Relaxed structures: La2TiGeO7

Shear strain was applied to La2TiGeO7 between [001] and [100]. The strain is the decrease of the right angle between them, in hundredths of a radian. Indices refer to the conventional cell of the ordered crystal (Cmc21). Only the atoms relaxed in the strained cells.

La2TiGeO7 (Cmc21), unstable to distortion according to a learned potential, relaxed in PBEsol (VASP):
{"group": "Cmc2_1", "cell": {"a": 3.897, "b": 25.308, "c": 5.462}, "sites": [["Ge", "4a", 0, 0.1608, 0.2145], ["La", "4a", 0, 0.2953, 0.1792], ["La", "4a", 0, 0.4457, 0.7518], ["O", "4a", 0, 0.0073, 0.4728], ["O", "4a", 0, 0.0954, 0.0503], ["O", "4a", 0, 0.1129, 0.52], ["O", "4a", 0, 0.2032, 0.9488], ["O", "4a", 0, 0.2163, 0.4273], ["O", "4a", 0, 0.348, 0.746], ["O", "4a", 0, 0.4503, 0.2548], ["Ti", "4a", 0, 0.0591, 0.739]]}

La2TiGeO7 (Cmc21), +1.5% shear strain between [001] and [100], relaxed in r2SCAN (VASP):
{"group": "Cc", "cell": {"a": 3.911, "b": 25.399, "c": 5.493, "beta": 90.86}, "sites": [["Ge", "4a", 0.4989, 0.339, 0.2144], ["La", "4a", 0.0005, 0.4452, 0.2503], ["La", "4a", 0.001, 0.2957, 0.6814], ["O", "4a", 0.0003, 0.4496, 0.7558], ["O", "4a", 0.0004, 0.203, 0.4506], ["O", "4a", 0.0005, 0.1128, 0.0187], ["O", "4a", 0.0007, 0.0071, 0.976], ["O", "4a", 0.498, 0.4039, 0.049], ["O", "4a", 0.4988, 0.2843, 0.4266], ["O", "4a", 0.4993, 0.1523, 0.7425], ["Ti", "4a", 0.0015, 0.0593, 0.2391]]}

La2TiGeO7 (Cmc21), +1.5% shear strain between [001] and [100], relaxed in PBEsol (VASP):
{"group": "Cc", "cell": {"a": 3.897, "b": 25.308, "c": 5.462, "beta": 90.86}, "sites": [["Ge", "4a", 0.001, 0.1608, 0.2855], ["La", "4a", 0.4995, 0.0543, 0.2485], ["La", "4a", 0.4997, 0.2047, 0.8209], ["O", "4a", 0.0008, 0.348, 0.754], ["O", "4a", 0.0017, 0.2164, 0.0729], ["O", "4a", 0.0018, 0.0954, 0.4496], ["O", "4a", 0.4989, 0.4927, 0.527], ["O", "4a", 0.4993, 0.387, 0.4798], ["O", "4a", 0.4993, 0.0497, 0.745], ["O", "4a", 0.4999, 0.2968, 0.0513], ["Ti", "4a", 0.4982, 0.4409, 0.2611]]}

La2TiGeO7 (Cmc21), +3% shear strain between [001] and [100], relaxed in r2SCAN (VASP):
{"group": "Cc", "cell": {"a": 3.911, "b": 25.399, "c": 5.494, "beta": 91.72}, "sites": [["Ge", "4a", 0.0021, 0.1609, 0.2856], ["La", "4a", 0.499, 0.2043, 0.8186], ["La", "4a", 0.499, 0.0546, 0.2505], ["O", "4a", 0.0013, 0.3478, 0.7574], ["O", "4a", 0.0028, 0.2158, 0.0736], ["O", "4a", 0.0036, 0.0961, 0.451], ["O", "4a", 0.4983, 0.4929, 0.5236], ["O", "4a", 0.4985, 0.3872, 0.4811], ["O", "4a", 0.4991, 0.0504, 0.7439], ["O", "4a", 0.4997, 0.297, 0.0493], ["Ti", "4a", 0.4966, 0.4406, 0.2611]]}

La2TiGeO7 (Cmc21), +3% shear strain between [001] and [100], relaxed in PBEsol (VASP):
{"group": "Cc", "cell": {"a": 3.897, "b": 25.308, "c": 5.462, "beta": 91.72}, "sites": [["Ge", "4a", 0.0019, 0.1608, 0.2856], ["La", "4a", 0.499, 0.0543, 0.2484], ["La", "4a", 0.4994, 0.2047, 0.8211], ["O", "4a", 0.0016, 0.3481, 0.7539], ["O", "4a", 0.0036, 0.2164, 0.073], ["O", "4a", 0.0036, 0.0954, 0.4497], ["O", "4a", 0.4977, 0.4927, 0.527], ["O", "4a", 0.4986, 0.387, 0.4798], ["O", "4a", 0.4986, 0.0497, 0.745], ["O", "4a", 0.4997, 0.2967, 0.0511], ["Ti", "4a", 0.4964, 0.4409, 0.261]]}

La2TiGeO7 (Cmc21), +4.5% shear strain between [001] and [100], relaxed in r2SCAN (VASP):
{"group": "Cc", "cell": {"a": 3.912, "b": 25.399, "c": 5.494, "beta": 92.58}, "sites": [["Ge", "4a", 0.4969, 0.3391, 0.2139], ["La", "4a", 0.0013, 0.2957, 0.6805], ["La", "4a", 0.0024, 0.4453, 0.2501], ["O", "4a", 0.0002, 0.203, 0.4504], ["O", "4a", 0.0014, 0.4496, 0.7565], ["O", "4a", 0.0018, 0.1129, 0.0194], ["O", "4a", 0.0024, 0.0071, 0.9768], ["O", "4a", 0.4947, 0.4039, 0.0493], ["O", "4a", 0.4956, 0.2842, 0.4256], ["O", "4a", 0.4978, 0.1522, 0.7426], ["Ti", "4a", 0.0055, 0.0594, 0.2392]]}

La2TiGeO7 (Cmc21), +4.5% shear strain between [001] and [100], relaxed in PBEsol (VASP):
{"group": "Cc", "cell": {"a": 3.898, "b": 25.308, "c": 5.463, "beta": 92.58}, "sites": [["Ge", "4a", 0.003, 0.1608, 0.2857], ["La", "4a", 0.4985, 0.0543, 0.2481], ["La", "4a", 0.4988, 0.2047, 0.8216], ["O", "4a", 0.0025, 0.3481, 0.7536], ["O", "4a", 0.0056, 0.2164, 0.0734], ["O", "4a", 0.0057, 0.0954, 0.4497], ["O", "4a", 0.4963, 0.4927, 0.527], ["O", "4a", 0.4977, 0.387, 0.4795], ["O", "4a", 0.4978, 0.0497, 0.7451], ["O", "4a", 0.4995, 0.2967, 0.0509], ["Ti", "4a", 0.4945, 0.4409, 0.2609]]}
